Relaxed structures: Cd2HgZnS4

One point defect at a time was put into Cd2HgZnS4: S vacancy (next to 1 Cd and 3 Hg); Zn vacancy. The perfect cell has 32 atoms. Its lattice was held, and the atoms relaxed.

Cd2HgZnS4 (P3m1), relaxed in PBEsol (VASP):
{"group": "P3m1", "cell": {"a": 4.039, "c": 13.321}, "sites": [["Cd", "1a", 0, 0, 0], ["Cd", "1c", "2/3", "1/3", 0.2576], ["Hg", "1b", "1/3", "2/3", 0.7378], ["S", "1a", 0, 0, 0.3262], ["S", "1a", 0, 0, 0.8116], ["S", "1b", "1/3", "2/3", 0.5479], ["S", "1c", "2/3", "1/3", 0.069], ["Zn", "1a", 0, 0, 0.5001]]}

A neutral S vacancy (next to 1 Cd and 3 Hg) in Cd2HgZnS4 (P3m1), 32-atom cell, relaxed in PBEsol (VASP):
{"group": "P3m1", "cell": {"a": 8.077, "c": 13.321}, "sites": [["Cd", "1a", 0, 0, 0.9577], ["Cd", "1b", "1/3", "2/3", 0.742], ["Cd", "3d", 0.0091, 0.5045, 0.0133], ["Cd", "3d", 0.3421, 0.171, 0.7427], ["Hg", "1c", "2/3", "1/3", 0.2468], ["Hg", "3d", 0.1265, 0.2531, 0.2572], ["S", "1a", 0, 0, 0.6842], ["S", "1b", "1/3", "2/3", 0.9318], ["S", "1c", "2/3", "1/3", 0.446], ["S", "3d", 0.0014, 0.5007, 0.6709], ["S", "3d", 0.017, 0.5085, 0.2003], ["S", "3d", 0.1636, 0.3273, 0.4515], ["S", "3d", 0.3471, 0.1735, 0.9351], ["Zn", "1a", 0, 0, 0.5083], ["Zn", "3d", 0.5015, 0.003, 0.4939]]}

A neutral Zn vacancy in Cd2HgZnS4 (P3m1), 32-atom cell, relaxed in PBEsol (VASP):
{"group": "P3m1", "cell": {"a": 8.077, "c": 13.321}, "sites": [["Cd", "1a", 0, 0, 0.0013], ["Cd", "1b", "1/3", "2/3", 0.7391], ["Cd", "3d", 0.3151, 0.1575, 0.7386], ["Cd", "3d", 0.5004, 0.0008, 0.9985], ["Hg", "1c", "2/3", "1/3", 0.266], ["Hg", "3d", 0.1671, 0.3342, 0.2699], ["S", "1a", 0, 0, 0.191], ["S", "1a", 0, 0, 0.6543], ["S", "1b", "1/3", "2/3", 0.93], ["S", "1c", "2/3", "1/3", 0.4542], ["S", "3d", 0.0005, 0.5003, 0.1881], ["S", "3d", 0.174, 0.348, 0.4531], ["S", "3d", 0.3316, 0.1658, 0.9297], ["S", "3d", 0.5019, 0.0037, 0.6758], ["Zn", "3d", 0.0072, 0.5036, 0.5011]]}
